Relaxed structures from a DFT study of Ta on As's site in As2Se3 (C2/m)

They can include metastable forms and reference structures, such as a clean host or a free molecule. Learned potentials proposed many of the starting structures, and made any amorphous part.

A periodic cell (As19Se30Ta, charge +2), relaxed in r2SCAN+rVV10:
50
Lattice="-0.8078 0 9.4708 6.8407 -9.333 0.0162 6.8407 9.333 0.0162" pbc="T T T"
Se 5.068 -5.555 0.311
Se 4.935 -1.847 0.265
Se 11.91 0.004 0.289
Se 4.938 1.855 0.262
Se 5.072 5.563 0.307
As 2.61 -1.954 1.253
As 9.541 0.004 1.319
As 2.614 1.96 1.254
As 9.528 -3.678 1.38
As 9.525 3.685 1.38
Se 7.147 0.001 2.642
Se 7.144 -3.712 2.713
Se 7.136 3.719 2.713
Se 7.149 -7.591 3.041
Se 7.145 7.598 3.043
Se 3.471 -3.745 3.148
Se 10.315 -1.859 3.228
Se 3.555 0.001 3.152
Se 10.309 1.868 3.225
Se 3.476 3.751 3.152
As 8.063 -1.836 4.068
As 8.058 1.842 4.065
As 8.127 -5.55 4.157
As 8.122 5.555 4.156
Ta 1.584 0.003 4.404
As 4.785 -1.848 5.345
As 4.783 1.852 5.343
As 4.815 -5.624 5.358
As 11.599 0.005 5.409
As 4.811 5.631 5.353
Se 2.407 -1.807 6.123
Se 2.407 1.812 6.122
Se 9.426 -3.697 6.275
Se 9.426 3.704 6.276
Se 9.395 0.005 6.385
Se 5.785 -7.469 6.744
Se 5.754 -3.675 6.7
Se 5.731 0.001 6.703
Se 5.751 3.679 6.696
Se 5.784 7.481 6.74
As 3.354 -3.869 8.202
As 10.194 -1.818 8.192
As 3.253 0.001 8.242
As 10.192 1.825 8.19
As 3.36 3.873 8.202
Se 7.849 -5.54 9.221
Se 7.861 -1.844 9.195
Se 0.95 0.005 9.164
Se 7.859 1.846 9.194
Se 7.846 5.546 9.216

A periodic cell (As19Se30Ta), relaxed in r2SCAN+rVV10:
50
Lattice="-0.8078 0 9.4708 6.8407 -9.333 0.0162 6.8407 9.333 0.0162" pbc="T T T"
Se 5.056 -1.735 0.282
Se 11.827 -0.122 0.272
Se 5.087 -5.406 0.369
Se 4.996 1.841 0.353
Se 4.981 5.465 0.404
As 9.482 -3.708 1.292
As 9.561 -0.089 1.315
As 9.638 3.665 1.297
As 2.528 -1.727 1.511
As 2.475 1.892 1.512
Se 7.083 0.035 2.698
Se 7.018 -3.663 2.802
Se 7.152 3.699 2.837
Se 7.131 -7.486 2.883
Se 7.275 7.451 2.991
Se 10.258 -1.853 3.082
Se 10.38 1.785 3.12
Se 3.373 3.784 3.223
Se 3.347 0.067 3.276
Se 3.559 -3.754 3.406
As 8.027 -1.817 4.072
As 8.16 1.811 4.083
As 8.024 -5.475 4.206
As 8.089 5.452 4.297
Ta 1.232 0.143 4.742
As 4.607 -5.233 5.105
As 12.292 -0.239 5.118
As 4.875 1.897 5.245
As 4.605 -1.671 5.334
As 4.758 5.52 5.356
Se 2.571 1.883 6.065
Se 9.323 -3.696 6.189
Se 2.27 -1.735 6.231
Se 9.399 3.686 6.232
Se 6.455 -7.961 6.446
Se 9.239 -0.025 6.516
Se 5.659 -3.489 6.556
Se 5.741 3.7 6.695
Se 5.754 7.289 6.737
Se 5.628 0.076 6.756
As 10.024 -1.823 7.984
As 10.194 1.634 8.017
As 3.311 -3.663 8.395
As 3.344 0.045 8.35
As 3.327 3.701 8.384
Se 8.021 1.974 9.079
Se 7.79 -5.687 9.233
Se 7.776 -1.939 9.166
Se 7.845 5.635 9.322
Se 0.86 -0.055 9.422

A periodic cell (As19Se30Ta, charge -2), relaxed in r2SCAN+rVV10:
50
Lattice="-0.8078 0 9.4708 6.8407 -9.333 0.0162 6.8407 9.333 0.0162" pbc="T T T"
Se 11.863 0.07 0.233
Se 5.029 1.74 0.259
Se 5.105 5.403 0.303
Se 4.986 -5.476 0.384
Se 4.924 -1.817 0.352
As 9.654 -3.726 1.315
As 9.628 0.021 1.315
As 9.464 3.696 1.28
As 2.502 -1.835 1.474
As 2.526 1.848 1.61
Se 7.134 -0.048 2.72
Se 7.003 3.582 2.667
Se 7.225 -3.651 2.782
Se 7.071 7.489 2.827
Se 7.236 -7.619 2.974
Se 10.458 -1.809 3.143
Se 10.295 1.877 3.086
Se 3.282 -3.783 3.177
Se 3.353 -0.077 3.209
Se 3.541 3.761 3.268
As 8.054 1.816 4.027
As 8.257 -1.84 4.094
As 7.875 5.446 4.057
As 8.213 -5.414 4.231
Ta 1.169 -0.19 4.65
As 12.319 0.335 5.129
As 4.858 -1.895 5.228
As 4.772 -5.473 5.395
As 4.641 1.7 5.355
As 4.974 5.413 5.489
Se 2.562 -1.914 6.037
Se 9.524 -3.688 6.152
Se 2.272 1.73 6.158
Se 9.339 3.725 6.22
Se 9.245 0.028 6.471
Se 6.461 8.063 6.464
Se 5.759 -3.625 6.7
Se 5.641 -0.062 6.673
Se 5.68 3.495 6.722
Se 5.792 -7.177 6.769
As 10.13 -1.683 7.956
As 10.042 1.816 7.987
As 3.185 -0.011 8.334
As 3.288 -3.729 8.354
As 3.332 3.649 8.358
Se 7.991 -1.946 9.1
Se 7.799 1.866 9.159
Se 7.78 5.602 9.172
Se 7.821 -5.591 9.343
Se 0.866 0.064 9.357

A periodic cell (As19Se30Ta, charge -4), relaxed in r2SCAN+rVV10:
50
Lattice="-0.8078 0 9.4708 6.8407 -9.333 0.0162 6.8407 9.333 0.0162" pbc="T T T"
Se 5.259 -5.477 0.135
Se 5.063 1.871 0.187
Se 11.919 -0.1 0.255
Se 4.975 5.574 0.259
Se 5.063 -1.942 0.459
As 2.566 1.831 1.195
As 2.724 -1.877 1.262
As 9.621 -0.254 1.458
As 9.489 3.787 1.459
As 9.233 -3.726 1.721
Se 7.108 -7.726 2.434
Se 7.237 3.62 2.619
Se 6.958 -3.539 2.79
Se 7.124 0.088 2.867
Se 10.36 -1.999 3.064
Se 3.531 0.167 3.234
Se 10.668 1.888 3.184
Se 3.259 3.718 3.181
Se 7.195 7.701 3.219
Se 3.544 -3.621 3.411
As 7.979 -6.349 4.188
As 7.546 -1.845 4.327
As 7.867 1.98 4.261
Ta 1.482 0.358 4.463
As 8.265 5.994 4.593
As 4.561 -5.868 4.784
As 11.368 -0.208 5.242
As 5.464 2.034 5.158
As 5.181 -1.752 5.315
As 4.579 5.545 5.393
Se 6.027 -7.887 6.129
Se 2.027 -1.548 6.123
Se 9.532 3.704 6.267
Se 9.189 -3.805 6.351
Se 9.275 0.048 6.368
Se 2.587 1.75 6.387
Se 5.945 0.219 6.704
Se 5.848 3.888 6.696
Se 5.538 7.331 6.734
Se 5.832 -3.445 6.859
As 3.445 0.211 8.076
As 3.685 -3.665 8.189
As 10.068 -1.926 8.201
As 10.3 1.897 8.195
As 3.234 3.855 8.263
Se 7.765 -5.725 9.13
Se 1.055 -0.076 9.135
Se 8.076 2.075 9.17
Se 7.736 -1.688 9.3
Se 7.835 5.634 9.401

A periodic cell (As19Se30Ta, charge -3, atomic moments summing to 0.6 μB), relaxed in r2SCAN+rVV10:
50
Lattice="-0.8078 0 9.4708 6.8407 -9.333 0.0162 6.8407 9.333 0.0162" pbc="T T T"
Se 5.242 -5.455 0.188
Se 5.045 1.878 0.226
Se 11.914 -0.095 0.26
Se 4.948 5.564 0.272
Se 5.08 -1.919 0.484
As 2.732 -1.833 1.201
As 2.56 1.876 1.235
As 9.454 3.802 1.321
As 9.625 -0.265 1.438
As 9.227 -3.724 1.718
Se 7.047 -7.711 2.461
Se 7.193 3.627 2.535
Se 6.964 -3.532 2.83
Se 7.107 0.077 2.823
Se 10.365 -2.009 3.043
Se 3.243 3.688 3.17
Se 7.187 7.691 3.184
Se 3.508 0.161 3.251
Se 10.517 1.919 3.289
Se 3.55 -3.605 3.45
As 7.853 1.98 4.131
As 7.954 -6.378 4.227
As 7.553 -1.82 4.339
Ta 1.429 0.317 4.483
As 8.21 6.003 4.603
As 4.39 -5.599 4.723
As 5.368 1.973 5.234
As 11.501 -0.22 5.25
As 5.22 -1.72 5.375
As 4.584 5.506 5.39
Se 2.012 -1.59 6.141
Se 6.243 -8.026 6.153
Se 9.19 -3.805 6.349
Se 9.459 3.763 6.293
Se 9.383 0.089 6.372
Se 2.695 1.739 6.36
Se 5.84 3.843 6.706
Se 6.035 0.226 6.765
Se 5.526 7.273 6.755
Se 5.847 -3.479 6.862
As 3.494 0.203 8.123
As 3.705 -3.665 8.186
As 10.061 -1.944 8.171
As 10.366 1.87 8.189
As 3.235 3.852 8.267
Se 7.766 -5.739 9.115
Se 1.092 -0.082 9.108
Se 8.107 2.067 9.094
Se 7.729 -1.695 9.302
Se 7.834 5.646 9.348

A periodic cell (As19Se30Ta, charge -1, atomic moments summing to 0.6 μB), relaxed in r2SCAN+rVV10:
50
Lattice="-0.8078 0 9.4708 6.8407 -9.333 0.0162 6.8407 9.333 0.0162" pbc="T T T"
Se 11.857 0.088 0.247
Se 4.935 -1.817 0.345
Se 5.026 1.743 0.278
Se 5.108 5.416 0.326
Se 5.002 -5.467 0.375
As 9.663 -3.68 1.333
As 9.598 0.049 1.308
As 9.491 3.688 1.299
As 2.505 -1.87 1.448
As 2.561 1.826 1.561
Se 7.131 -0.042 2.724
Se 7.036 3.622 2.715
Se 7.211 -3.662 2.788
Se 7.09 7.482 2.839
Se 7.254 -7.539 2.954
Se 10.445 -1.806 3.149
Se 10.297 1.872 3.094
Se 3.345 -3.777 3.18
Se 3.344 -0.07 3.224
Se 3.545 3.736 3.276
As 8.063 1.819 4.05
As 8.237 -1.843 4.105
As 7.964 5.478 4.106
As 8.169 -5.471 4.214
Ta 1.189 -0.18 4.673
As 12.316 0.301 5.124
As 4.86 -1.883 5.225
As 4.589 1.701 5.31
As 4.837 5.354 5.337
As 4.772 -5.485 5.383
Se 2.549 -1.891 6.041
Se 9.473 -3.686 6.193
Se 2.241 1.731 6.183
Se 9.342 3.724 6.224
Se 6.421 7.986 6.44
Se 9.243 0.032 6.488
Se 5.696 3.481 6.617
Se 5.759 -3.642 6.699
Se 5.628 -0.051 6.671
Se 5.776 -7.218 6.771
As 10.159 -1.654 7.984
As 10.048 1.815 7.996
As 3.308 -3.731 8.341
As 3.208 -0.013 8.338
As 3.32 3.673 8.373
Se 8.007 -1.942 9.109
Se 7.792 1.885 9.174
Se 7.795 5.616 9.194
Se 7.846 -5.588 9.332
Se 0.869 0.047 9.364

A periodic cell (As19Se30Ta, charge +1, atomic moments summing to 0.6 μB), relaxed in r2SCAN+rVV10:
50
Lattice="-0.8078 0 9.4708 6.8407 -9.333 0.0162 6.8407 9.333 0.0162" pbc="T T T"
Se 5.084 -5.557 0.32
Se 4.944 -1.833 0.282
Se 11.916 0.004 0.307
Se 4.947 1.842 0.28
Se 5.088 5.565 0.318
As 2.623 -1.919 1.267
As 9.576 0.003 1.304
As 2.626 1.929 1.266
As 9.547 -3.706 1.369
As 9.545 3.713 1.37
Se 7.117 -3.691 2.654
Se 7.142 0.002 2.651
Se 7.113 3.698 2.655
Se 7.135 -7.59 3.016
Se 7.131 7.598 3.02
Se 3.512 0.002 3.139
Se 3.417 -3.751 3.18
Se 10.3 -1.863 3.23
Se 10.297 1.869 3.229
Se 3.42 3.756 3.181
As 8.029 -5.497 4.096
As 8.045 -1.839 4.052
As 8.043 1.844 4.051
As 8.027 5.502 4.098
Ta 1.517 0.004 4.373
As 4.847 -5.601 5.389
As 4.778 -1.86 5.394
As 11.603 0.005 5.405
As 4.777 1.865 5.393
As 4.846 5.609 5.387
Se 2.421 -1.813 6.151
Se 2.422 1.818 6.151
Se 9.463 -3.704 6.3
Se 9.462 3.711 6.3
Se 9.401 0.004 6.386
Se 5.82 -7.491 6.723
Se 5.769 -3.664 6.736
Se 5.733 0.002 6.714
Se 5.767 3.669 6.736
Se 5.819 7.5 6.722
As 3.361 -3.837 8.225
As 10.219 -1.833 8.178
As 3.253 0.001 8.185
As 10.218 1.839 8.179
As 3.366 3.841 8.225
Se 7.844 -5.542 9.216
Se 7.897 -1.85 9.178
Se 0.955 0.003 9.151
Se 7.896 1.853 9.177
Se 7.842 5.547 9.214

A periodic cell (As19Se30Ta, charge +2), relaxed in r2SCAN+rVV10:
50
Lattice="-0.8078 0 9.4708 6.8407 -9.333 0.0162 6.8407 9.333 0.0162" pbc="T T T"
Se 5.116 -1.809 0.233
Se 5.118 1.811 0.229
Se 5.021 -5.632 0.325
Se 5.028 5.632 0.317
Se 11.85 0 0.368
As 9.528 -3.66 1.293
As 9.531 0.001 1.348
As 9.523 3.658 1.295
As 2.81 -1.949 1.364
As 2.811 1.948 1.362
Se 7.143 -7.46 2.694
Se 7.026 -3.771 2.671
Se 6.991 -0.003 2.664
Se 7.019 3.768 2.667
Se 7.137 7.458 2.693
Se 3.432 -3.718 3.246
Se 10.204 -1.867 3.249
Se 10.198 1.867 3.245
Se 3.478 -0.004 3.276
Se 3.439 3.712 3.251
As 7.932 -1.878 4.034
As 7.924 1.875 4.031
As 8.008 -5.609 4.108
As 1.225 -0.002 4.076
As 8.001 5.607 4.103
As 4.764 -1.932 5.341
As 4.762 1.929 5.338
As 4.845 -5.638 5.413
As 11.68 0.002 5.431
As 4.841 5.64 5.407
Se 9.438 -3.731 6.347
Se 9.444 0.002 6.329
Se 9.439 3.732 6.349
Se 2.572 -1.831 6.395
Se 2.573 1.827 6.392
Se 5.809 -3.749 6.714
Se 5.806 3.749 6.709
Se 5.814 -7.484 6.794
Se 5.655 -0.003 6.757
Se 5.813 7.486 6.788
As 3.36 -3.862 8.159
As 10.21 -1.811 8.182
Ta 3.385 0 8.166
As 10.209 1.812 8.185
As 3.368 3.861 8.156
Se 7.904 -5.604 9.22
Se 7.866 -1.868 9.177
Se 1.149 -0.001 9.193
Se 7.865 1.858 9.176
Se 7.9 5.602 9.216

A periodic cell (As19Se30Ta), relaxed in r2SCAN+rVV10:
50
Lattice="-0.8078 0 9.4708 6.8407 -9.333 0.0162 6.8407 9.333 0.0162" pbc="T T T"
Se 5.068 -1.792 0.171
Se 5.063 1.814 0.166
Se 5.065 -5.599 0.315
Se 11.862 -0.059 0.328
Se 4.986 5.606 0.257
As 9.483 -3.66 1.204
As 2.771 -1.929 1.256
As 9.629 0.119 1.523
As 2.775 1.945 1.452
As 9.648 3.546 1.489
Se 7.042 -3.725 2.748
Se 6.963 -0.001 2.704
Se 6.975 3.749 2.678
Se 7.242 -7.461 2.753
Se 7.176 7.45 2.78
Se 10.386 1.835 3.106
Se 3.5 3.745 3.214
Se 3.507 -3.77 3.338
Se 10.256 -1.831 3.269
Se 3.576 0.01 3.254
As 7.994 -1.853 4.08
As 1.359 -0.001 4.14
As 8.056 5.572 4.126
As 8.117 -5.574 4.166
As 7.366 1.89 4.212
As 5.006 1.917 5.155
As 4.714 -1.956 5.309
As 4.757 -5.618 5.413
As 11.617 0.003 5.439
As 4.821 5.65 5.378
Se 9.411 -3.739 6.243
Se 2.513 -1.838 6.326
Se 9.375 0.034 6.373
Se 9.38 3.694 6.403
Se 2.385 1.759 6.502
Se 5.784 -3.758 6.67
Se 5.595 0.019 6.725
Se 5.805 3.759 6.682
Se 5.787 7.5 6.746
Se 5.774 -7.483 6.767
Ta 3.235 0.077 8.041
As 3.342 3.768 8.14
As 3.317 -3.864 8.221
As 10.109 -1.785 8.179
As 10.186 1.834 8.198
Se 7.824 -1.915 9.125
Se 7.889 5.651 9.212
Se 7.872 -5.619 9.254
Se 1.072 -0.05 9.292
Se 7.895 1.899 9.255

A periodic cell (As19Se30Ta, charge -2), relaxed in r2SCAN+rVV10:
50
Lattice="-0.8078 0 9.4708 6.8407 -9.333 0.0162 6.8407 9.333 0.0162" pbc="T T T"
Se 5.05 -1.79 0.189
Se 4.992 1.764 0.17
Se 4.973 5.577 0.302
Se 5.03 -5.554 0.385
Se 11.834 -0.04 0.392
As 2.696 -1.843 1.099
As 2.695 1.853 1.086
As 9.49 -3.88 1.242
As 9.524 -0.057 1.39
As 9.579 3.821 1.46
Se 6.946 -7.42 2.648
Se 7.009 7.432 2.607
Se 6.97 -3.748 2.73
Se 7.031 -0.011 2.734
Se 7.035 3.738 2.668
Se 3.291 0.007 3.033
Se 3.392 3.701 3.061
Se 3.424 -3.674 3.218
Se 10.217 -1.905 3.244
Se 10.225 1.886 3.287
As 1.103 0.003 3.921
As 7.992 -5.639 3.989
As 7.996 5.651 4.012
As 7.995 -1.902 4.099
As 7.973 1.885 4.078
As 4.77 0.944 5.316
As 4.954 5.708 5.443
As 4.9 -5.591 5.507
As 11.683 0.034 5.457
As 4.806 -1.583 5.901
Se 2.446 -1.905 6.246
Se 9.487 -3.719 6.278
Se 2.667 1.797 6.26
Se 9.415 0.042 6.35
Se 9.452 3.718 6.369
Se 5.829 -7.506 6.795
Se 5.809 3.945 6.773
Se 5.807 7.591 6.811
Se 5.825 -3.955 6.985
Se 6.137 0.775 7.27
Ta 3.674 -0.1 7.693
As 3.569 3.802 8.034
As 3.398 -3.879 8.165
As 10.1 -1.837 8.158
As 10.171 1.834 8.3
Se 1.244 -0.048 8.915
Se 7.837 -5.595 9.068
Se 7.813 -1.801 9.136
Se 7.83 5.548 9.162
Se 7.921 1.912 9.342

A periodic cell (As19Se30Ta, charge -4), relaxed in r2SCAN+rVV10:
50
Lattice="-0.8078 0 9.4708 6.8407 -9.333 0.0162 6.8407 9.333 0.0162" pbc="T T T"
Se 5.11 -1.892 0.14
Se 5.04 1.683 0.11
Se 5.07 -5.648 0.251
Se 11.808 -0.12 0.257
Se 4.867 5.609 0.269
As 9.402 -3.797 1.184
As 2.833 -1.929 1.218
As 2.836 1.639 1.313
As 9.646 3.727 1.47
As 9.574 0.176 1.581
Se 7.1 3.856 2.667
Se 7.235 -7.621 2.781
Se 6.992 -3.812 2.804
Se 7.042 0.111 2.79
Se 7.216 7.472 2.865
Se 10.531 1.809 3.057
Se 3.522 3.712 3.117
Se 10.145 -1.903 3.222
Se 3.666 -0.023 3.186
Se 3.603 -3.755 3.278
As 8.172 -5.695 4.084
As 7.928 -1.911 4.135
As 1.449 -0.042 4.16
As 7.659 2.034 4.189
As 8.242 5.676 4.213
As 5.353 2.217 5.176
As 11.414 -0.041 5.338
As 4.599 5.7 5.262
As 4.857 -5.713 5.432
As 4.983 -1.247 5.925
Se 9.223 -3.825 6.244
Se 9.196 0.001 6.321
Se 9.393 3.653 6.339
Se 2.527 1.723 6.41
Se 2.097 -1.938 6.526
Se 5.882 4.08 6.619
Se 5.582 7.474 6.637
Se 5.713 -7.703 6.7
Se 5.787 -4.05 6.778
Se 6.02 0.647 6.938
Ta 3.602 -0.2 7.694
As 3.413 -3.865 8.041
As 3.225 3.567 8.068
As 9.967 -1.886 8.177
As 10.142 1.783 8.242
Se 7.842 -5.749 9.146
Se 7.716 -1.98 9.137
Se 1.238 -0.129 9.133
Se 7.864 1.923 9.296
Se 7.914 5.551 9.271

A periodic cell (As19Se30Ta, charge -3, atomic moments summing to 0.6 μB), relaxed in r2SCAN+rVV10:
50
Lattice="-0.8078 0 9.4708 6.8407 -9.333 0.0162 6.8407 9.333 0.0162" pbc="T T T"
Se 5.068 -1.791 0.201
Se 5.012 1.74 0.183
Se 4.991 5.581 0.308
Se 5.045 -5.567 0.394
Se 11.824 -0.042 0.401
As 2.706 -1.845 1.084
As 2.712 1.83 1.066
As 9.502 -3.889 1.234
As 9.492 -0.061 1.413
As 9.585 3.823 1.459
Se 6.948 -7.433 2.625
Se 7.018 7.437 2.587
Se 6.983 -3.776 2.716
Se 7.048 3.772 2.655
Se 7.039 -0.013 2.754
Se 3.29 0.008 3.019
Se 3.393 3.683 3.051
Se 3.429 -3.66 3.212
Se 10.191 -1.916 3.239
Se 10.194 1.882 3.288
As 1.086 0.003 3.888
As 7.987 -5.684 3.963
As 7.986 5.669 3.983
As 7.951 -1.957 4.077
As 7.924 1.909 4.06
As 4.794 0.946 5.301
As 4.958 5.718 5.426
As 4.903 -5.594 5.496
As 11.664 0.033 5.452
As 4.819 -1.556 5.894
Se 9.502 -3.744 6.288
Se 2.464 -1.905 6.276
Se 2.697 1.797 6.273
Se 9.4 0.037 6.362
Se 9.465 3.733 6.369
Se 5.832 3.958 6.736
Se 5.826 -7.518 6.782
Se 5.806 7.598 6.798
Se 5.852 -3.969 6.961
Se 6.167 0.793 7.245
Ta 3.692 -0.094 7.7
As 3.591 3.816 8.033
As 3.436 -3.878 8.173
As 10.094 -1.82 8.173
As 10.161 1.829 8.307
Se 1.256 -0.052 8.899
Se 7.876 -5.595 9.038
Se 7.814 -1.813 9.14
Se 7.863 5.547 9.142
Se 7.921 1.926 9.349

A periodic cell (As19Se30Ta, charge -1, atomic moments summing to 0.6 μB), relaxed in r2SCAN+rVV10:
50
Lattice="-0.8078 0 9.4708 6.8407 -9.333 0.0162 6.8407 9.333 0.0162" pbc="T T T"
Se 5.088 -1.776 0.169
Se 5.034 1.823 0.213
Se 5.051 -5.606 0.323
Se 11.84 -0.055 0.322
Se 4.97 5.618 0.275
As 9.481 -3.674 1.235
As 2.78 -1.888 1.24
As 9.601 0.113 1.494
As 2.756 1.911 1.462
As 9.646 3.596 1.501
Se 7.026 -3.745 2.737
Se 6.958 0.025 2.679
Se 6.978 3.776 2.683
Se 7.205 -7.493 2.794
Se 7.195 7.468 2.786
Se 10.375 1.842 3.071
Se 3.524 3.759 3.232
Se 3.517 -3.789 3.322
Se 10.211 -1.829 3.267
Se 3.608 0.031 3.266
As 7.942 -1.843 4.069
As 8.069 5.587 4.123
As 8.122 -5.574 4.158
As 1.384 0.012 4.158
As 7.357 1.907 4.203
As 5.014 1.931 5.158
As 4.863 -1.993 5.289
As 4.756 -5.662 5.385
As 11.582 -0.009 5.43
As 4.801 5.628 5.374
Se 9.394 -3.723 6.254
Se 2.626 -1.823 6.313
Se 9.343 0.029 6.373
Se 9.387 3.709 6.401
Se 2.389 1.777 6.495
Se 5.822 -3.814 6.656
Se 5.612 0.019 6.728
Se 5.804 3.776 6.701
Se 5.765 7.499 6.735
Se 5.754 -7.514 6.756
Ta 3.27 0.063 8.003
As 3.336 -3.845 8.222
As 10.086 -1.819 8.181
As 10.146 1.818 8.204
As 3.324 3.725 8.174
Se 7.811 -1.936 9.135
Se 7.905 5.694 9.183
Se 7.859 -5.634 9.278
Se 1.09 -0.025 9.308
Se 7.872 1.895 9.254

A periodic cell (As19Se30Ta, charge +1, atomic moments summing to 0.6 μB), relaxed in r2SCAN+rVV10:
50
Lattice="-0.8078 0 9.4708 6.8407 -9.333 0.0162 6.8407 9.333 0.0162" pbc="T T T"
Se 5.096 -1.816 0.232
Se 5.096 1.816 0.229
Se 5.014 -5.621 0.337
Se 5.02 5.621 0.331
Se 11.834 0 0.37
As 9.52 -3.683 1.303
As 9.522 0 1.345
As 9.515 3.682 1.306
As 2.789 -1.92 1.357
As 2.792 1.919 1.357
Se 7.147 -7.477 2.71
Se 7.026 -3.773 2.666
Se 6.986 -0.002 2.68
Se 7.02 3.77 2.664
Se 7.146 7.478 2.708
Se 10.197 -1.859 3.239
Se 10.192 1.858 3.235
Se 3.433 -3.744 3.251
Se 3.503 -0.003 3.278
Se 3.439 3.739 3.254
As 7.922 -1.884 4.034
As 7.916 1.881 4.031
As 8.012 -5.596 4.099
As 1.246 -0.001 4.082
As 8.008 5.593 4.098
As 4.82 -1.943 5.34
As 4.818 1.941 5.337
As 4.827 -5.64 5.408
As 11.655 0.002 5.43
As 4.825 5.641 5.403
Se 9.437 -3.725 6.346
Se 9.418 0.001 6.343
Se 9.437 3.725 6.348
Se 2.607 -1.823 6.369
Se 2.607 1.821 6.368
Se 5.817 -3.768 6.722
Se 5.685 -0.002 6.744
Se 5.816 3.766 6.718
Se 5.804 -7.495 6.78
Se 5.804 7.497 6.775
Ta 3.398 -0.002 8.096
As 3.379 -3.831 8.196
As 10.187 -1.825 8.18
As 10.186 1.825 8.182
As 3.384 3.829 8.192
Se 7.903 -5.63 9.222
Se 7.857 -1.882 9.174
Se 1.145 -0.001 9.213
Se 7.856 1.875 9.175
Se 7.899 5.628 9.219

A periodic cell (As19Se30Ta, charge -4), relaxed in r2SCAN+rVV10:
50
Lattice="-0.8078 0 9.4708 6.8407 -9.333 0.0162 6.8407 9.333 0.0162" pbc="T T T"
Se 5.085 -5.609 0.14
Se 5.049 -1.752 0.141
Se 11.933 -0.07 0.226
Se 5.046 5.609 0.196
As 2.817 -1.967 1.227
As 9.662 3.617 1.407
As 9.621 -3.483 1.465
As 9.851 0.092 1.663
As 2.742 1.986 1.668
Se 7.148 3.752 2.552
Se 7.304 -7.366 2.749
Se 7.025 0.031 2.697
Se 7.058 -3.637 2.759
Se 7.326 7.44 3.037
Se 10.581 -1.803 3.097
Se 10.581 1.886 3.136
Se 3.681 -3.799 3.188
Se 3.836 3.682 3.212
Se 3.735 -0.07 3.347
As 8.315 5.511 4.124
As 7.253 1.978 4.162
As 7.72 -5.583 4.284
As 7.611 -1.799 4.298
As 1.677 -0.244 4.542
As 4.803 2.121 4.875
As 5.284 -5.701 5.133
As 5.211 -1.901 5.236
As 11.322 0.006 5.346
As 4.476 5.686 5.303
Se 9.132 -3.696 6.313
Se 2.346 -1.802 6.374
Se 9.102 0.031 6.413
Se 9.263 3.679 6.433
Se 5.734 3.929 6.418
Se 2.312 1.745 6.483
Se 5.784 -7.617 6.579
Se 5.589 7.551 6.618
Se 5.823 -3.878 6.706
Se 5.566 -0.073 6.744
As 3.274 -4.023 7.975
Ta 3.213 0.039 8.007
As 10.029 1.874 8.082
As 10.06 -1.81 8.191
As 3.297 3.743 8.263
Se 7.82 -1.938 9.336
Se 7.867 1.932 9.254
Se 7.848 5.605 9.295
Se 7.929 -5.698 9.411
Se 1.085 -0.045 9.361
Se 4.328 1.799 9.482

A periodic cell (As19Se30Ta, charge +2), relaxed in HSE06:
50
Lattice="-0.8078 0 9.4708 6.8407 -9.333 0.0162 6.8407 9.333 0.0162" pbc="T T T"
Se 5.088 -1.815 0.226
Se 5.09 1.817 0.221
Se 5.008 -5.641 0.301
Se 5.014 5.639 0.294
Se 11.832 -0.001 0.355
As 9.549 -3.656 1.3
As 9.544 3.656 1.301
As 2.833 -1.954 1.365
As 9.543 0.001 1.366
As 2.833 1.955 1.363
Se 7.171 -7.462 2.71
Se 7.048 -3.756 2.678
Se 7.017 -0.002 2.671
Se 7.04 3.753 2.676
Se 7.167 7.46 2.709
Se 3.434 -3.711 3.238
Se 10.209 -1.863 3.247
Se 10.204 1.863 3.242
Se 3.44 3.705 3.244
Se 3.492 -0.004 3.271
As 7.951 -1.876 4.021
As 7.945 1.873 4.018
As 8.025 -5.6 4.087
As 1.256 -0.002 4.073
As 8.019 5.596 4.083
As 4.737 1.915 5.348
As 4.825 -5.636 5.421
As 4.738 -1.918 5.352
As 11.662 0.002 5.437
As 4.822 5.637 5.415
Se 9.443 0.001 6.341
Se 9.437 -3.73 6.354
Se 2.567 -1.825 6.393
Se 2.567 1.821 6.39
Se 9.439 3.732 6.357
Se 5.782 -3.749 6.693
Se 5.778 3.749 6.688
Se 5.785 -7.483 6.78
Se 5.62 -0.003 6.763
Se 5.784 7.485 6.775
As 3.344 -3.881 8.149
As 3.349 3.878 8.146
As 10.194 -1.801 8.185
Ta 3.346 -0.001 8.164
As 10.194 1.8 8.188
Se 7.934 -5.599 9.24
Se 7.888 -1.865 9.206
Se 1.156 -0.001 9.19
Se 7.886 1.857 9.206
Se 7.932 5.598 9.235

A periodic cell (As19Se30Ta, charge +1, net moment 1 μB), relaxed in HSE06:
50
Lattice="-0.8078 0 9.4708 6.8407 -9.333 0.0162 6.8407 9.333 0.0162" pbc="T T T"
Se 5.069 -1.83 0.218
Se 5.066 1.83 0.216
Se 4.995 -5.621 0.316
Se 5 5.621 0.311
Se 11.81 0 0.357
As 9.538 -3.688 1.314
As 9.533 3.688 1.316
As 2.803 -1.898 1.351
As 9.538 0.002 1.352
As 2.804 1.901 1.353
Se 7.171 -7.47 2.723
Se 7.043 -3.759 2.682
Se 7.004 -0.002 2.687
Se 7.037 3.757 2.681
Se 7.171 7.469 2.722
Se 10.201 -1.853 3.229
Se 10.198 1.853 3.224
Se 3.446 -3.749 3.251
Se 3.51 -0.002 3.263
Se 3.453 3.744 3.257
As 7.949 -1.876 4.027
As 7.946 1.874 4.023
As 8.047 -5.591 4.088
As 1.273 -0.001 4.077
As 8.042 5.588 4.087
As 4.797 -1.941 5.342
As 4.792 1.936 5.343
As 4.807 -5.635 5.413
As 11.642 0.001 5.445
As 4.805 5.634 5.407
Se 9.433 -3.717 6.346
Se 9.434 3.718 6.348
Se 2.606 -1.823 6.354
Se 9.422 0.001 6.355
Se 2.603 1.821 6.355
Se 5.79 -3.762 6.708
Se 5.659 -0.004 6.738
Se 5.788 3.76 6.704
Se 5.777 -7.486 6.768
Se 5.777 7.487 6.763
Ta 3.365 -0.004 8.085
As 3.358 -3.833 8.195
As 10.171 -1.825 8.18
As 10.169 1.823 8.182
As 3.362 3.831 8.192
Se 7.928 -5.627 9.242
Se 7.884 -1.886 9.198
Se 7.882 1.879 9.198
Se 7.925 5.626 9.239
Se 1.142 0.001 9.251
